Crystal record: SrCuFeO3 (P2/m)

The starting structure is that of SrCu2O3 (Cmmm), with 1/2 of the Cu replaced by Fe in one ordered arrangement.

The geometry is from PBEsol (VASP, 520 eV cutoff) under symmetry constraints.

Computing times, on virtual CPUs of a shared server
Method | k-points | One run
PBEsol (VASP) | 6×9×4 | 3.6 min on 12 CPUs
r2SCAN (VASP) | 6×9×4 | 20 min on 12 CPUs
One run is the wall time to compute the 12-atom cell from scratch, at fixed geometry with those k-points, plus any analysis of its bands, orbitals and charges, which differs between methods.

A machine-learned potential finds that this structure, once disturbed, distorts and gains at least 27 meV per atom. The density of states is a broadened average over interpolated bands, and can be 20% or more from the value at the Fermi level itself. PBEsol often misses the gap of magnetic compounds like this one. The spins were started parallel, and another order may lie lower.

data_SrCuFeO3
_symmetry_space_group_name_H-M 'P2/m'
_symmetry_Int_Tables_number 10
_cell_length_a 5.758
_cell_length_b 3.425
_cell_length_c 8.736
_cell_angle_alpha 90
_cell_angle_beta 107.51
_cell_angle_gamma 90
loop_
_atom_site_label
_atom_site_fract_x
_atom_site_fract_y
_atom_site_fract_z
O1 0.4597 0 0.1315
O2 0 0 0
O3 0.0525 0 0.7176
O4 0.5 0 0.5
Fe1 0.7444 0 0.0784
Cu1 0.2417 0 0.5845
Sr1 0.2594 0.5 0.2658

Method | Formation energy (eV/atom) | Spin moment per atom (μB) | Volume per atom (Å³) | Density of states within 0.4 eV of E_F (states/eV per atom)
PBEsol | −1.593 | 0.50 | 13.69 | 0.31

It has no band gap in PBEsol, and the states at the Fermi level are mainly Fe d. The machine-learned potential SevenNet-0 has no result, as it relaxes the crystal to another structure.